Relaxed structures: SiTeO4

Hydrostatic pressure was applied to SiTeO4. The atoms and the lattice relaxed at each pressure.

SiTeO4 (Cmmm), at 5 GPa, relaxed in PBE (VASP):
{"group": "Cmmm", "cell": {"a": 6.659, "b": 6.682, "c": 2.956}, "sites": [["O", "4g", 0.2344, 0.5, 0], ["O", "4j", 0, 0.1716, 0.5], ["Si", "2a", 0, 0, 0], ["Te", "2c", 0, 0.5, 0.5]]}

SiTeO4 (Cmmm), at 10 GPa, relaxed in PBE (VASP):
{"group": "Cmmm", "cell": {"a": 6.619, "b": 6.629, "c": 2.93}, "sites": [["O", "4h", 0.1724, 0, 0.5], ["O", "4i", 0, 0.2647, 0], ["Si", "2a", 0, 0, 0], ["Te", "2c", 0, 0.5, 0.5]]}

SiTeO4 (Cmmm), at 15 GPa, relaxed in PBE (VASP):
{"group": "Cmmm", "cell": {"a": 6.563, "b": 6.605, "c": 2.905}, "sites": [["O", "4h", 0.173, 0, 0.5], ["O", "4i", 0, 0.2638, 0], ["Si", "2a", 0, 0, 0], ["Te", "2c", 0, 0.5, 0.5]]}

SiTeO4 (Cmmm), at 20 GPa, relaxed in PBE (VASP):
{"group": "Cmmm", "cell": {"a": 6.513, "b": 6.586, "c": 2.879}, "sites": [["O", "4h", 0.1737, 0, 0.5], ["O", "4i", 0, 0.2629, 0], ["Si", "2a", 0, 0, 0], ["Te", "2c", 0, 0.5, 0.5]]}
